Relaxed structures: CrSi2

Hydrostatic pressure was applied to CrSi2. The atoms and the lattice relaxed at each pressure.

CrSi2 (P6222), relaxed in rSCAN (VASP):
{"group": "P6_222", "cell": {"a": 4.371, "c": 6.318}, "sites": [["Cr", "3d", 0, 0.5, "1/6"], ["Si", "6j", 0.1661, 0.3321, 0.5]]}

CrSi2 (P6222), relaxed in optB88-vdW (CP2K):
{"group": "P6_222", "cell": {"a": 4.425, "c": 6.372}, "sites": [["Cr", "3d", 0, 0.5, "1/6"], ["Si", "6j", 0.1661, 0.3322, 0.5]]}

CrSi2 (P6222), at 1.5 GPa, relaxed in r2SCAN (VASP):
{"group": "P6_222", "cell": {"a": 4.356, "c": 6.303}, "sites": [["Cr", "3d", 0, 0.5, "1/6"], ["Si", "6j", 0.1661, 0.3323, 0.5]]}

CrSi2 (P6222), at 1.5 GPa, relaxed in PBEsol (Quantum ESPRESSO):
{"group": "P6_222", "cell": {"a": 4.356, "c": 6.302}, "sites": [["Cr", "3d", 0, 0.5, "1/6"], ["Si", "6j", 0.1664, 0.3329, 0.5]]}

CrSi2 (P6222), at 1.5 GPa, relaxed in rSCAN (VASP):
{"group": "P6_222", "cell": {"a": 4.361, "c": 6.305}, "sites": [["Cr", "3d", 0, 0.5, "1/6"], ["Si", "6j", 0.1661, 0.3321, 0.5]]}

CrSi2 (P6222), at 1.5 GPa, relaxed in optB88-vdW (CP2K):
{"group": "P6_222", "cell": {"a": 4.412, "c": 6.357}, "sites": [["Cr", "3d", 0, 0.5, "1/6"], ["Si", "6j", 0.1661, 0.3322, 0.5]]}

CrSi2 (P6222), at 3 GPa, relaxed in r2SCAN (VASP):
{"group": "P6_222", "cell": {"a": 4.346, "c": 6.291}, "sites": [["Cr", "3d", 0, 0.5, "1/6"], ["Si", "6j", 0.1661, 0.3323, 0.5]]}

CrSi2 (P6222), at 3 GPa, relaxed in PBEsol (Quantum ESPRESSO):
{"group": "P6_222", "cell": {"a": 4.346, "c": 6.289}, "sites": [["Cr", "3d", 0, 0.5, "1/6"], ["Si", "6j", 0.1664, 0.3329, 0.5]]}

CrSi2 (P6222), at 3 GPa, relaxed in rSCAN (VASP):
{"group": "P6_222", "cell": {"a": 4.35, "c": 6.293}, "sites": [["Cr", "3d", 0, 0.5, "1/6"], ["Si", "6j", 0.1661, 0.3321, 0.5]]}

CrSi2 (P6222), at 3 GPa, relaxed in optB88-vdW (CP2K):
{"group": "P6_222", "cell": {"a": 4.399, "c": 6.343}, "sites": [["Cr", "3d", 0, 0.5, "1/6"], ["Si", "6j", 0.1661, 0.3323, 0.5]]}

CrSi2 (P6222), at 4.5 GPa, relaxed in r2SCAN (VASP):
{"group": "P6_222", "cell": {"a": 4.337, "c": 6.279}, "sites": [["Cr", "3d", 0, 0.5, "1/6"], ["Si", "6j", 0.1662, 0.3323, 0.5]]}

CrSi2 (P6222), at 4.5 GPa, relaxed in PBEsol (Quantum ESPRESSO):
{"group": "P6_222", "cell": {"a": 4.335, "c": 6.276}, "sites": [["Cr", "3d", 0, 0.5, "1/6"], ["Si", "6j", 0.1664, 0.3329, 0.5]]}

CrSi2 (P6222), at 4.5 GPa, relaxed in LDA (GPAW):
{"group": "P6_222", "cell": {"a": 4.314, "c": 6.242}, "sites": [["Cr", "3d", 0, 0.5, "1/6"], ["Si", "6j", 0.1666, 0.3332, 0.5]]}

CrSi2 (P6222), at 4.5 GPa, relaxed in rSCAN (VASP):
{"group": "P6_222", "cell": {"a": 4.341, "c": 6.28}, "sites": [["Cr", "3d", 0, 0.5, "1/6"], ["Si", "6j", 0.1661, 0.3322, 0.5]]}

CrSi2 (P6222), at 4.5 GPa, relaxed in optB88-vdW (CP2K):
{"group": "P6_222", "cell": {"a": 4.387, "c": 6.329}, "sites": [["Cr", "3d", 0, 0.5, "1/6"], ["Si", "6j", 0.1661, 0.3323, 0.5]]}
